Relaxed structures from a DFT study of B on N's site in Ta3N5 (Cmcm)

They can include metastable forms and reference structures, such as a clean host or a free molecule. Learned potentials proposed many of the starting structures, and made any amorphous part.

A periodic cell (BN99Ta60, charge +6), relaxed in r2SCAN:
160
Lattice="5.8084 -5.1308 10.2984 5.8084 -5.1308 -10.2984 13.553 5.1308 0" pbc="T T T"
Ta 15.499 -1.341 -9.67
N 13.583 -1.991 -9.536
N 5.824 -4.541 -9.128
Ta 9.714 -3.126 -7.702
Ta 13.579 -3.122 -7.726
N 11.65 -2.429 -7.716
N 15.508 -2.396 -7.719
N 9.677 -4.651 -6.371
N 13.58 -4.662 -6.38
N 5.816 -4.63 -6.37
N 15.482 0.493 -6.364
N 9.703 -1.977 -5.91
N 13.568 -1.986 -5.904
N 17.433 -1.959 -5.879
N 21.298 -1.972 -5.891
Ta 9.684 -6.497 -5.762
Ta 7.763 -1.413 -5.783
Ta 11.637 -1.365 -5.79
Ta 15.491 -1.354 -5.766
Ta 19.373 -1.35 -5.747
Ta 13.575 -3.74 -4.564
Ta 9.692 -3.754 -4.547
Ta 5.816 -3.746 -4.507
Ta 17.432 -3.653 -4.51
Ta 15.476 1.383 -4.514
N 11.632 -3.151 -4.39
N 3.875 -3.147 -4.383
N 7.759 -3.138 -4.39
N 15.486 -3.129 -4.367
N 19.374 -3.121 -4.358
N 13.53 1.992 -4.394
N 9.713 -5.598 -3.915
N 13.6 -5.616 -3.948
N 7.718 -0.492 -3.905
N 11.579 -0.463 -3.939
N 15.478 -0.467 -3.907
N 19.381 -0.457 -3.912
N 11.647 -7.78 -2.569
Ta 9.689 -7.104 -2.598
Ta 13.597 -7.109 -2.602
N 5.826 -2.701 -2.555
N 9.684 -2.728 -2.566
N 13.554 -2.722 -2.566
N 21.318 -2.689 -2.557
Ta 3.87 -2.028 -2.563
Ta 7.743 -2.014 -2.57
Ta 11.619 -1.999 -2.643
Ta 15.488 -1.976 -2.571
Ta 19.38 -1.986 -2.555
N 15.485 2.433 -2.574
N 11.597 2.456 -2.591
Ta 13.553 3.126 -2.606
N 17.413 -2.662 -2.549
N 11.636 -0.4 -1.285
N 9.539 -5.574 -1.204
N 13.715 -5.577 -1.217
N 17.423 -5.607 -1.217
N 21.299 -5.59 -1.246
N 3.86 -0.474 -1.231
N 7.815 -0.5 -1.201
N 15.411 -0.468 -1.194
N 19.361 -0.455 -1.219
N 11.619 -3.072 -0.83
N 9.681 2.017 -0.766
N 13.557 2.07 -0.754
Ta 11.625 -8.913 -0.689
N 9.703 -8.213 -0.683
N 13.552 -8.211 -0.681
Ta 9.712 -3.722 -0.7
Ta 13.531 -3.721 -0.712
N 7.784 -3.161 -0.698
N 3.869 -3.139 -0.747
N 15.448 -3.149 -0.701
N 19.347 -3.142 -0.748
Ta 17.407 -3.754 -0.62
Ta 21.264 -3.765 -0.64
Ta 5.81 -3.74 -0.611
Ta 7.774 1.374 -0.609
Ta 15.476 1.413 -0.603
Ta 11.621 1.484 -0.624
Ta 11.618 -1.263 0.435
Ta 9.556 -6.587 0.562
Ta 13.685 -6.584 0.561
Ta 17.488 -6.491 0.633
Ta 3.877 -1.353 0.63
Ta 7.762 -1.367 0.609
Ta 15.453 -1.343 0.607
Ta 19.296 -1.348 0.614
Ta 13.566 3.804 0.646
N 15.552 -7.046 0.797
N 5.829 -1.936 0.789
N 17.374 -1.943 0.785
N 21.242 -1.903 0.788
N 11.626 3.192 0.75
N 15.486 3.179 0.762
N 11.625 -6.758 0.888
N 9.786 -1.996 0.915
N 13.446 -1.991 0.914
B 11.623 -5.283 1.178
N 10.284 -4.667 1.213
N 12.96 -4.665 1.205
N 5.711 -4.635 1.223
N 17.513 -4.638 1.214
N 21.283 -4.613 1.206
N 3.893 0.504 1.213
N 7.772 0.468 1.232
N 11.619 0.516 1.211
N 15.454 0.494 1.235
Ta 11.624 -8.257 2.628
N 9.672 -7.573 2.557
N 13.577 -7.569 2.557
Ta 5.701 -3.154 2.574
Ta 9.478 -3.172 2.609
Ta 13.752 -3.168 2.612
Ta 17.515 -3.155 2.581
Ta 21.291 -3.123 2.604
N 7.684 -2.63 2.568
N 15.538 -2.619 2.572
N 3.835 -2.4 2.582
N 19.371 -2.4 2.588
Ta 11.617 2.031 2.577
Ta 15.456 2.03 2.579
N 13.546 2.768 2.571
N 9.638 -4.678 3.931
N 13.603 -4.677 3.933
N 5.757 -4.632 3.946
N 17.483 -4.639 3.934
N 11.622 0.528 3.946
N 15.474 0.492 3.923
N 9.808 -1.934 4.124
N 13.416 -1.932 4.127
N 11.623 -7.089 4.387
N 21.286 -1.968 4.402
N 5.833 -1.927 4.368
N 17.389 -1.927 4.375
Ta 9.666 -6.542 4.528
Ta 7.742 -1.369 4.538
Ta 19.346 -1.357 4.538
Ta 15.479 -1.344 4.541
Ta 11.612 -1.249 4.697
Ta 9.71 -3.817 5.779
Ta 13.524 -3.814 5.785
Ta 5.832 -3.746 5.771
Ta 17.393 -3.741 5.768
Ta 15.492 1.4 5.767
N 3.889 -3.144 5.924
N 7.795 -3.131 5.877
N 11.613 -3.124 5.908
N 15.434 -3.138 5.868
N 15.424 -0.48 6.345
N 9.709 -5.62 6.387
N 19.397 -0.457 6.38
N 11.617 -0.424 6.431
N 9.684 -2.726 7.739
N 13.541 -2.724 7.729
Ta 15.46 -2.003 7.71
Ta 11.62 -2.023 7.775
N 19.363 -0.439 9.043
N 11.631 -3.162 9.555
Ta 9.713 -3.78 9.67

A periodic cell (BN99Ta60, charge +5, atomic moments summing to 0.5 μB), relaxed in r2SCAN:
160
Lattice="5.8084 -5.1308 10.2984 5.8084 -5.1308 -10.2984 13.553 5.1308 0" pbc="T T T"
Ta 15.503 -1.345 -9.67
N 13.582 -1.983 -9.535
N 5.821 -4.543 -9.127
Ta 9.713 -3.124 -7.703
Ta 13.577 -3.12 -7.727
N 11.649 -2.428 -7.716
N 15.508 -2.403 -7.72
N 13.573 -4.657 -6.377
N 5.814 -4.627 -6.371
N 9.682 -4.649 -6.37
N 15.482 0.491 -6.365
N 9.699 -1.974 -5.91
N 13.568 -1.979 -5.906
N 17.435 -1.961 -5.887
N 21.301 -1.966 -5.896
Ta 9.685 -6.5 -5.765
Ta 7.762 -1.399 -5.783
Ta 11.635 -1.36 -5.786
Ta 15.495 -1.358 -5.764
Ta 19.372 -1.352 -5.748
Ta 13.572 -3.741 -4.559
Ta 9.69 -3.751 -4.545
Ta 5.815 -3.745 -4.509
Ta 17.432 -3.676 -4.518
Ta 15.479 1.382 -4.517
N 11.63 -3.151 -4.387
N 3.874 -3.143 -4.389
N 7.756 -3.138 -4.393
N 15.489 -3.134 -4.371
N 19.373 -3.123 -4.364
N 13.536 1.988 -4.394
N 9.712 -5.597 -3.914
N 13.584 -5.609 -3.938
N 7.724 -0.485 -3.918
N 11.597 -0.463 -3.935
N 15.487 -0.468 -3.91
N 19.38 -0.457 -3.912
N 11.639 -7.776 -2.561
Ta 9.684 -7.1 -2.593
Ta 13.589 -7.105 -2.596
N 5.819 -2.695 -2.562
N 9.681 -2.72 -2.565
N 13.556 -2.716 -2.565
N 17.419 -2.668 -2.554
N 21.316 -2.688 -2.555
Ta 3.868 -2.02 -2.569
Ta 7.737 -2.007 -2.571
Ta 11.62 -1.997 -2.631
Ta 15.498 -1.981 -2.569
Ta 19.376 -1.988 -2.556
N 15.485 2.436 -2.576
N 11.603 2.451 -2.585
Ta 13.551 3.124 -2.604
N 11.634 -0.422 -1.258
N 9.525 -5.572 -1.201
N 13.724 -5.574 -1.211
N 17.434 -5.607 -1.221
N 21.309 -5.591 -1.241
N 3.86 -0.472 -1.233
N 7.801 -0.493 -1.208
N 15.428 -0.467 -1.199
N 19.346 -0.458 -1.216
N 3.868 -3.137 -0.75
N 11.618 -3.086 -0.832
N 9.685 2.009 -0.762
N 13.557 2.063 -0.75
Ta 11.624 -8.91 -0.687
N 9.701 -8.212 -0.678
N 13.55 -8.211 -0.679
Ta 9.705 -3.711 -0.698
Ta 13.535 -3.711 -0.704
N 7.771 -3.16 -0.716
N 15.459 -3.15 -0.716
N 19.35 -3.145 -0.748
Ta 17.411 -3.755 -0.618
Ta 21.264 -3.765 -0.635
Ta 5.807 -3.741 -0.609
Ta 7.772 1.371 -0.61
Ta 15.478 1.405 -0.605
Ta 11.624 1.455 -0.616
Ta 11.616 -1.298 0.483
Ta 9.553 -6.581 0.563
Ta 13.684 -6.578 0.561
Ta 17.487 -6.486 0.629
Ta 3.879 -1.355 0.629
Ta 7.766 -1.373 0.615
Ta 15.45 -1.35 0.616
Ta 19.295 -1.347 0.62
Ta 13.566 3.8 0.646
N 15.55 -7.05 0.793
N 17.378 -1.951 0.782
N 5.826 -1.946 0.783
N 21.24 -1.908 0.79
N 11.629 3.19 0.757
N 15.489 3.184 0.766
N 11.623 -6.76 0.881
N 9.751 -2.005 0.853
N 13.478 -2.001 0.854
B 11.62 -5.284 1.172
N 10.287 -4.663 1.209
N 12.956 -4.662 1.203
N 5.739 -4.633 1.228
N 17.485 -4.636 1.219
N 21.284 -4.616 1.209
N 3.896 0.503 1.213
N 7.772 0.47 1.228
N 11.622 0.503 1.218
N 15.452 0.494 1.233
Ta 11.622 -8.254 2.628
N 9.671 -7.573 2.555
N 13.576 -7.57 2.555
Ta 5.745 -3.129 2.575
Ta 9.566 -3.135 2.623
Ta 13.665 -3.133 2.626
Ta 17.472 -3.132 2.581
Ta 21.283 -3.121 2.604
N 7.729 -2.57 2.57
N 15.494 -2.563 2.572
N 3.85 -2.406 2.581
N 19.358 -2.411 2.586
Ta 11.621 2.031 2.577
Ta 15.467 2.031 2.578
N 13.551 2.763 2.573
N 9.638 -4.663 3.919
N 13.6 -4.664 3.919
N 5.78 -4.631 3.94
N 17.455 -4.638 3.929
N 11.624 0.515 3.94
N 15.478 0.494 3.926
N 9.761 -1.939 4.22
N 13.464 -1.938 4.223
N 11.621 -7.081 4.384
N 21.286 -1.965 4.397
N 5.828 -1.94 4.373
N 17.394 -1.938 4.377
Ta 9.664 -6.528 4.525
Ta 7.745 -1.366 4.536
Ta 19.345 -1.355 4.533
Ta 15.478 -1.345 4.541
Ta 11.613 -1.28 4.655
Ta 9.701 -3.796 5.777
Ta 13.532 -3.794 5.78
Ta 5.827 -3.746 5.768
Ta 17.401 -3.741 5.765
Ta 15.493 1.395 5.768
N 3.886 -3.141 5.926
N 7.78 -3.134 5.895
N 11.613 -3.136 5.916
N 15.449 -3.142 5.883
N 9.7 -5.613 6.375
N 15.44 -0.476 6.355
N 19.378 -0.46 6.377
N 11.616 -0.44 6.405
N 9.68 -2.72 7.739
N 13.546 -2.717 7.726
Ta 15.474 -2.005 7.713
Ta 11.622 -2.021 7.76
N 19.365 -0.439 9.046
N 11.631 -3.162 9.549
Ta 9.715 -3.779 9.671

A periodic cell (BN49Ta30, charge +4), relaxed in r2SCAN:
80
Lattice="0 -10.2616 0 0 0 10.2984 -9.6807 -5.1308 0" pbc="T T T"
Ta 0 -1.443 0.499
Ta -3.87 -11.659 0.579
Ta -7.713 -11.649 0.599
Ta -5.812 -6.525 0.58
Ta -1.967 -6.519 0.602
N -0.002 -7.111 0.737
N -5.789 -12.26 0.763
N -3.894 -7.132 0.755
N -7.797 -7.146 0.882
N -1.883 -2.007 0.89
N -7.716 -9.811 1.207
N -3.815 -9.823 1.217
N -5.871 -4.692 1.216
N -1.952 -4.68 1.206
N -0.001 -9.777 1.329
N -7.751 -12.643 2.572
Ta -7.499 -8.311 2.571
Ta -3.799 -8.316 2.573
Ta -0.008 -8.061 2.564
N -5.731 -7.7 2.571
N -1.942 -7.505 2.571
B -9.663 -5.378 2.578
Ta -5.895 -3.183 2.572
Ta -2.178 -3.18 2.57
N -3.951 -2.598 2.573
N -9.676 -14.907 3.827
N -7.717 -9.811 3.939
N -3.814 -9.823 3.929
N -5.862 -4.694 3.929
N -1.931 -4.678 3.938
N -7.797 -7.149 4.264
N -1.887 -2.009 4.258
N -5.792 -12.263 4.382
N -3.893 -7.133 4.385
N -0.004 -7.11 4.4
Ta -7.721 -11.648 4.546
Ta -1.965 -6.514 4.546
Ta -3.874 -11.659 4.568
Ta -5.814 -6.527 4.567
Ta -0.004 -1.448 4.65
Ta -9.679 -13.989 5.802
Ta -7.737 -8.943 5.776
Ta -3.877 -8.916 5.765
Ta -5.801 -3.785 5.764
Ta -1.943 -3.815 5.777
N -7.74 -13.439 5.905
N -9.68 -8.265 5.891
N -5.823 -8.322 5.907
N -1.934 -8.306 5.904
N -3.853 -3.187 5.9
N -7.754 -10.769 6.388
N -3.856 -10.779 6.369
N -5.827 -5.648 6.369
N -1.946 -5.638 6.391
N -0.01 -0.468 6.365
N -9.677 -13.053 7.724
N -5.791 -12.992 7.723
Ta -7.693 -12.308 7.722
N -7.763 -7.855 7.722
N -3.881 -7.865 7.722
Ta -9.671 -7.159 7.722
Ta -5.821 -7.182 7.723
Ta -1.968 -7.18 7.723
N -1.914 -2.726 7.721
Ta -3.839 -2.047 7.723
N -7.749 -10.767 9.053
N -3.858 -10.779 9.074
N -5.816 -5.647 9.072
N -1.938 -5.636 9.052
N -0.001 -0.468 9.081
N -7.738 -13.437 9.543
N -5.826 -8.321 9.54
N -1.938 -8.311 9.542
N -3.852 -3.187 9.548
Ta 0 -8.849 9.618
N 0.001 -3.13 9.556
Ta -7.74 -8.941 9.666
Ta -3.881 -8.914 9.677
Ta -5.801 -3.785 9.675
Ta -1.943 -3.813 9.664

A periodic cell (BN49Ta30, charge +6), relaxed in r2SCAN:
80
Lattice="0 -10.2616 0 0 0 10.2984 -9.6807 -5.1308 0" pbc="T T T"
Ta -0.081 -1.477 0.481
Ta -7.717 -11.687 0.632
Ta -3.883 -11.632 0.559
Ta -5.842 -6.528 0.621
Ta -1.98 -6.539 0.599
N -1.987 -2.047 0.698
N -5.785 -12.277 0.807
N -0.007 -7.183 0.756
N -3.91 -7.108 0.763
N -7.863 -7.122 0.971
N -7.667 -9.831 1.241
N -3.819 -9.81 1.225
N -1.982 -4.674 1.203
N -5.829 -4.681 1.251
N -0.215 -9.889 1.43
Ta -2.08 -3.239 2.494
N -7.759 -12.713 2.602
Ta -7.513 -8.333 2.564
Ta -3.801 -8.312 2.577
Ta -0.025 -8.134 2.584
N -5.74 -7.724 2.578
N -1.945 -7.449 2.585
Ta -5.86 -3.17 2.573
N -3.843 -2.485 2.747
B -0.445 -0.336 2.701
N -0.619 -1.801 2.906
N -3.764 -9.795 3.942
N -0.184 -9.799 3.909
N -7.883 -9.745 3.992
N -5.814 -4.62 3.979
N -1.853 -4.493 4.036
N -7.672 -7.049 4.333
N -5.909 -12.135 4.405
N -3.863 -7.098 4.374
N -0.051 -7.124 4.404
Ta -1.963 -6.459 4.511
Ta -7.846 -11.592 4.565
Ta -4.124 -11.63 4.553
Ta -5.723 -6.463 4.598
Ta -9.424 -6.584 4.75
Ta -7.722 -8.935 5.84
Ta -3.87 -8.889 5.767
Ta -0.037 -8.849 5.821
Ta -5.836 -3.76 5.825
N -3.821 -3.079 5.799
N -7.774 -13.418 5.904
N -5.826 -8.288 5.908
N -1.952 -8.213 5.902
Ta -1.983 -3.855 5.945
N -0.064 -3.066 5.86
N -7.803 -10.756 6.424
N -3.927 -10.731 6.383
N -9.609 -5.559 6.448
N -5.761 -5.606 6.412
N -2.051 -5.649 6.423
N -5.807 -12.967 7.699
Ta -3.884 -12.236 7.721
N -7.786 -7.857 7.725
N -3.908 -7.862 7.749
N -1.941 -2.692 7.743
Ta -7.723 -12.31 7.751
N -0.024 -7.939 7.769
Ta -5.836 -7.169 7.757
Ta -2.003 -7.191 7.768
Ta -9.673 -7.123 7.756
N -7.783 -10.78 9.092
N -3.914 -10.747 9.078
N -9.67 -5.605 9.125
N -5.884 -5.649 9.108
N -1.94 -5.644 9.069
N -3.905 -3.195 9.496
N -7.748 -13.439 9.562
Ta -0.025 -8.837 9.635
N -5.868 -8.298 9.573
N -1.966 -8.308 9.573
Ta -2 -3.787 9.633
N -0.014 -3.155 9.553
Ta -7.768 -8.961 9.704
Ta -3.921 -8.886 9.699
Ta -5.818 -3.796 9.7

A periodic cell (BN49Ta30, charge +6), relaxed in r2SCAN:
80
Lattice="0 -10.2616 0 0 0 10.2984 -9.6807 -5.1308 0" pbc="T T T"
Ta -0.007 -1.236 0.458
Ta -7.729 -11.652 0.605
Ta -3.871 -11.613 0.584
Ta -5.814 -6.481 0.584
Ta -1.953 -6.509 0.603
N -5.777 -12.209 0.748
N -3.908 -7.071 0.746
N -0.006 -7.099 0.693
N -7.879 -7.069 1.008
N -1.817 -1.928 1.003
N -9.674 -14.854 1.169
N -7.654 -9.793 1.217
N -3.828 -9.77 1.19
N -1.993 -4.658 1.221
N -5.862 -4.645 1.19
N -7.78 -12.631 2.541
Ta -7.519 -8.276 2.536
Ta -3.784 -8.277 2.549
Ta -0.007 -8.227 2.547
N -1.912 -7.495 2.546
Ta -5.912 -3.147 2.545
Ta -2.17 -3.141 2.531
N -5.738 -7.714 2.564
N -3.948 -2.591 2.558
N -9.673 -14.878 3.885
N -3.815 -9.75 3.921
N -5.869 -4.618 3.923
N -8.356 -9.742 3.978
N -1.335 -4.608 3.989
N -7.818 -7.095 4.218
N -1.863 -1.963 4.207
N -5.804 -12.141 4.3
N -3.882 -7.014 4.313
N -0.001 -7.151 4.401
Ta -7.734 -11.652 4.539
Ta -3.855 -11.595 4.514
Ta -5.821 -6.463 4.511
Ta -1.941 -6.529 4.528
B -0.002 -4.222 4.471
Ta -0.001 -1.239 4.614
N 0 -3.286 5.673
Ta -3.859 -8.863 5.751
Ta -0.001 -8.783 5.756
N -5.788 -8.245 5.832
Ta -5.829 -3.736 5.754
N -3.897 -3.114 5.829
N -7.738 -13.32 5.861
Ta -7.636 -8.852 5.893
N -1.941 -8.194 5.861
Ta -2.056 -3.73 5.891
N -7.521 -10.709 6.335
N -3.807 -10.721 6.34
N -5.872 -5.589 6.343
N -2.164 -5.582 6.334
N -0.001 -0.464 6.358
N -7.778 -7.832 7.649
N -1.905 -2.704 7.649
N -9.678 -12.915 7.689
N -5.773 -12.938 7.702
Ta -7.701 -12.224 7.723
Ta -3.879 -12.216 7.729
N -3.905 -7.807 7.699
Ta -5.792 -7.09 7.724
Ta -1.972 -7.097 7.718
Ta 0.001 -1.963 7.736
N -7.812 -10.708 9.045
N -1.889 -5.578 9.043
N -0.009 -0.425 8.993
N -3.885 -10.723 9.066
N -5.806 -5.594 9.066
N -7.711 -13.372 9.504
N -5.876 -8.243 9.534
N -1.972 -8.244 9.497
N -3.808 -3.112 9.542
N -0.002 -3.096 9.52
Ta -0.004 -8.755 9.638
Ta -7.778 -8.92 9.703
Ta -3.911 -8.852 9.667
Ta -1.907 -3.791 9.698
Ta -5.777 -3.726 9.663

A periodic cell (BN49Ta30, charge +6), relaxed in HSE06:
80
Lattice="0 -10.2616 0 0 0 10.2984 -9.6807 -5.1308 0" pbc="T T T"
Ta -0.006 -1.216 0.472
Ta -7.596 -11.669 0.583
Ta -3.801 -11.603 0.623
Ta -5.885 -6.471 0.626
Ta -2.087 -6.547 0.584
N -5.732 -12.147 0.848
N -3.959 -7.024 0.833
N -0.005 -6.743 0.85
N -7.881 -7.088 0.957
N -1.81 -1.944 0.973
N -9.678 -14.747 1.151
N -8.352 -9.78 1.216
N -3.826 -9.751 1.212
B -0.006 -5.27 1.16
N -5.875 -4.621 1.212
N -1.347 -4.646 1.208
N -7.762 -12.662 2.585
Ta -7.553 -8.299 2.637
Ta -3.81 -8.313 2.621
Ta -0.013 -8.241 2.639
N -5.773 -7.745 2.589
N -1.937 -7.535 2.578
Ta -5.894 -3.18 2.622
Ta -2.141 -3.163 2.633
N -3.921 -2.625 2.596
N -9.677 -14.835 3.967
N -7.681 -9.793 3.957
N -3.838 -9.781 3.977
N -5.857 -4.653 3.978
N -1.97 -4.661 3.955
N -7.885 -7.073 4.158
N -1.817 -1.936 4.163
N -5.778 -12.224 4.395
N -3.917 -7.086 4.395
N -0.01 -7.08 4.434
Ta -7.721 -11.649 4.543
Ta -1.97 -6.511 4.543
Ta -3.874 -11.632 4.577
Ta -5.82 -6.496 4.577
Ta -0.012 -1.226 4.697
Ta -7.774 -8.912 5.772
Ta -3.902 -8.865 5.796
Ta -0.002 -8.731 5.817
Ta -1.913 -3.78 5.774
Ta -5.785 -3.735 5.8
N -5.859 -8.247 5.912
N -3.825 -3.116 5.902
N -0.002 -3.077 5.936
N -7.712 -13.347 5.953
N -1.97 -8.224 5.959
N -7.779 -10.707 6.398
N -3.86 -10.736 6.38
N -5.833 -5.606 6.381
N -1.929 -5.578 6.396
N -0.013 -0.384 6.414
N -9.678 -12.85 7.748
Ta -7.688 -12.194 7.733
Ta -3.847 -12.232 7.73
Ta -9.678 -7.105 7.712
Ta -5.825 -7.109 7.729
Ta -1.981 -7.071 7.729
N -5.768 -12.951 7.767
N -7.757 -7.836 7.76
N -3.911 -7.822 7.769
N -1.928 -2.706 7.758
N -0.001 -0.343 9.029
N -7.561 -10.664 9.117
N -3.811 -10.72 9.107
N -5.873 -5.588 9.107
N -2.129 -5.54 9.112
N -0.007 -2.984 9.511
N -7.732 -13.285 9.623
Ta -7.782 -8.821 9.612
Ta -0.001 -8.775 9.636
N -5.862 -8.246 9.626
N -1.951 -8.157 9.622
Ta -1.917 -3.703 9.609
N -3.826 -3.116 9.635
Ta -3.923 -8.868 9.686
Ta -5.771 -3.743 9.686

A periodic cell (BN49Ta30, charge +5, net moment 1 μB), relaxed in HSE06:
80
Lattice="0 -10.2616 0 0 0 10.2984 -9.6807 -5.1308 0" pbc="T T T"
Ta -0.007 -1.254 0.515
Ta -7.605 -11.673 0.584
Ta -3.806 -11.606 0.631
Ta -2.082 -6.551 0.583
Ta -5.886 -6.473 0.637
N -5.741 -12.164 0.84
N -3.951 -7.039 0.825
N -7.844 -7.103 0.887
N -0.005 -6.745 0.867
N -1.849 -1.964 0.9
N -8.353 -9.777 1.213
N -3.838 -9.753 1.22
N 0.001 -9.635 1.16
B -0.007 -5.269 1.166
N -5.858 -4.621 1.222
N -1.34 -4.643 1.208
N -7.755 -12.668 2.584
Ta -7.635 -8.26 2.647
Ta -3.849 -8.287 2.619
Ta -0.016 -8.242 2.637
N -5.814 -7.686 2.589
N -1.946 -7.544 2.576
Ta -5.859 -3.151 2.622
Ta -2.063 -3.123 2.647
N -3.884 -2.569 2.599
N -7.688 -9.778 3.944
N -1.985 -4.649 3.942
N -3.862 -9.776 3.97
N -0.003 -9.715 3.96
N -5.824 -4.646 3.97
N -7.835 -7.07 4.247
N -1.858 -1.936 4.246
N -5.787 -12.226 4.396
N -3.908 -7.095 4.396
N -0.01 -7.077 4.422
Ta -7.727 -11.642 4.537
Ta -1.969 -6.506 4.539
Ta -3.873 -11.623 4.572
Ta -5.823 -6.487 4.572
Ta -0.007 -1.254 4.66
Ta -7.763 -8.897 5.771
Ta -3.895 -8.865 5.793
Ta -0.001 -8.756 5.807
Ta -1.922 -3.765 5.772
Ta -5.791 -3.735 5.797
N -7.722 -13.35 5.947
N -5.843 -8.255 5.926
N -3.839 -3.122 5.917
N -0.002 -3.089 5.938
N -1.961 -8.225 5.954
N -7.777 -10.706 6.387
N -3.854 -10.733 6.383
N -5.839 -5.602 6.383
N -1.922 -5.576 6.386
N -0.004 -0.4 6.397
N -9.678 -12.86 7.749
Ta -7.699 -12.192 7.732
Ta -3.86 -12.235 7.732
Ta -9.676 -7.108 7.708
Ta -5.811 -7.11 7.733
Ta -1.966 -7.067 7.728
N -5.784 -12.944 7.765
N -7.752 -7.832 7.758
N -3.894 -7.814 7.769
N -1.931 -2.702 7.757
N -0.006 -0.37 9.045
N -7.563 -10.669 9.119
N -3.821 -10.72 9.106
N -5.869 -5.588 9.107
N -2.125 -5.542 9.116
N -0.005 -2.996 9.506
N -7.742 -13.292 9.625
Ta -7.777 -8.814 9.616
Ta -0.002 -8.811 9.638
N -5.847 -8.254 9.611
N -1.941 -8.164 9.625
Ta -1.921 -3.693 9.615
N -3.84 -3.121 9.616
Ta -3.917 -8.873 9.69
Ta -5.777 -3.748 9.693

A periodic cell (BN49Ta30, charge +4), relaxed in HSE06:
80
Lattice="0 -10.2616 0 0 0 10.2984 -9.6807 -5.1308 0" pbc="T T T"
Ta -0.002 -1.337 0.538
Ta -7.748 -11.722 0.574
Ta -3.855 -11.626 0.621
Ta -1.941 -6.593 0.579
Ta -5.832 -6.49 0.625
N -5.811 -12.196 0.803
N -0.002 -7.182 0.761
N -7.776 -7.142 0.823
N -3.876 -7.067 0.793
N -1.909 -2.013 0.83
N -9.679 -14.93 1.242
N -8.338 -9.775 1.231
N -3.847 -9.771 1.218
N -1.341 -4.651 1.222
N -5.835 -4.637 1.219
B -0.001 -4.295 1.434
N -7.766 -12.664 2.596
Ta -7.625 -8.253 2.643
Ta -3.841 -8.262 2.587
Ta -0.012 -8.26 2.596
N -5.785 -7.632 2.576
N -1.928 -7.537 2.59
Ta -5.858 -3.127 2.587
Ta -2.059 -3.113 2.645
N -3.902 -2.518 2.583
N -7.65 -9.778 3.932
N -3.863 -9.77 3.95
N -5.816 -4.638 3.95
N -2.013 -4.647 3.929
N -9.68 -14.87 3.975
N -7.833 -7.064 4.232
N -1.851 -1.927 4.23
N -5.792 -12.22 4.383
N -3.895 -7.093 4.386
N -0.007 -7.095 4.411
Ta -7.735 -11.651 4.53
Ta -3.882 -11.614 4.548
Ta -5.806 -6.477 4.548
Ta -1.953 -6.514 4.533
Ta -0.001 -1.267 4.667
Ta -9.679 -13.915 5.8
Ta -7.757 -8.904 5.762
Ta -3.893 -8.864 5.771
Ta -1.92 -3.773 5.762
Ta -5.786 -3.736 5.776
N -7.72 -13.357 5.926
N -5.839 -8.251 5.907
N -9.678 -8.244 5.934
N -1.954 -8.231 5.934
N -3.836 -3.12 5.897
N -7.788 -10.711 6.383
N -3.857 -10.73 6.366
N -9.678 -5.554 6.41
N -5.823 -5.598 6.367
N -1.905 -5.58 6.382
N -9.673 -12.914 7.746
N -5.789 -12.938 7.737
Ta -7.711 -12.22 7.72
Ta -3.875 -12.236 7.719
N -7.736 -7.842 7.749
N -3.881 -7.809 7.741
Ta -9.669 -7.13 7.73
Ta -5.782 -7.11 7.722
Ta -1.944 -7.095 7.72
N -1.936 -2.711 7.749
N -7.621 -10.703 9.134
N -3.849 -10.734 9.093
N -5.829 -5.599 9.094
N -2.064 -5.575 9.134
N -0.001 -0.459 9.085
N -9.678 -8.235 9.488
N -7.737 -13.35 9.568
Ta -7.745 -8.821 9.585
N -5.815 -8.273 9.574
N -1.938 -8.221 9.565
Ta -1.938 -3.696 9.582
N -3.86 -3.141 9.577
Ta -3.894 -8.885 9.69
Ta -0.003 -8.846 9.705
Ta -5.789 -3.754 9.69

A periodic cell (BN49Ta30, charge +3, net moment 1 μB), relaxed in HSE06:
80
Lattice="0 -10.2616 0 0 0 10.2984 -9.6807 -5.1308 0" pbc="T T T"
Ta -7.715 -11.657 0.592
Ta -3.869 -11.66 0.584
Ta -5.816 -6.525 0.589
Ta -1.967 -6.524 0.596
Ta -0.002 -1.459 0.566
N -0.003 -7.107 0.748
N -5.794 -12.272 0.76
N -3.893 -7.145 0.753
N -7.78 -7.15 0.868
N -1.905 -2.013 0.871
N -7.706 -9.82 1.198
N -3.833 -9.818 1.213
N -5.848 -4.687 1.213
N -1.973 -4.689 1.198
N 0 -9.762 1.32
N -7.746 -12.651 2.574
Ta -7.544 -8.329 2.569
Ta -3.823 -8.305 2.572
Ta -0.01 -8.055 2.57
N -5.751 -7.673 2.571
N -1.949 -7.513 2.571
Ta -5.874 -3.168 2.571
Ta -2.138 -3.194 2.571
N -3.934 -2.561 2.572
B -0.002 -0.213 2.572
N -0.006 -9.765 3.827
N -7.714 -9.819 3.947
N -3.833 -9.819 3.934
N -5.841 -4.687 3.932
N -1.96 -4.688 3.947
N -7.778 -7.149 4.274
N -1.905 -2.015 4.276
N -5.795 -12.273 4.384
N -3.892 -7.146 4.388
N -0.005 -7.11 4.397
Ta -7.719 -11.657 4.553
Ta -3.87 -11.661 4.56
Ta -5.816 -6.525 4.56
Ta -1.968 -6.521 4.553
Ta -0.001 -1.459 4.578
Ta -9.678 -14.005 5.809
Ta -7.742 -8.937 5.768
Ta -3.878 -8.912 5.761
Ta -5.795 -3.785 5.76
Ta -1.933 -3.804 5.771
N -7.74 -13.435 5.909
N -9.676 -8.267 5.892
N -5.821 -8.314 5.913
N -1.929 -8.306 5.911
N -3.851 -3.181 5.908
N -9.673 -5.618 6.332
N -7.745 -10.766 6.383
N -3.856 -10.775 6.361
N -5.823 -5.644 6.363
N -1.938 -5.635 6.384
N -9.675 -13.062 7.722
N -5.792 -12.985 7.723
Ta -7.695 -12.306 7.722
N -7.757 -7.851 7.723
N -3.874 -7.856 7.723
Ta -5.816 -7.174 7.723
Ta -1.959 -7.175 7.724
Ta -9.664 -7.148 7.72
N -1.911 -2.719 7.722
Ta -3.836 -2.038 7.722
N -7.75 -10.766 9.059
N -3.86 -10.775 9.08
N -9.679 -5.618 9.109
N -5.816 -5.644 9.081
N -1.934 -5.634 9.059
N -7.741 -13.436 9.537
N -5.822 -8.315 9.534
N -1.931 -8.306 9.537
N -3.851 -3.179 9.538
Ta -9.68 -14.005 9.629
N -9.677 -8.267 9.553
Ta -7.744 -8.934 9.672
Ta -3.882 -8.912 9.682
Ta -5.796 -3.783 9.679
Ta -1.935 -3.804 9.672
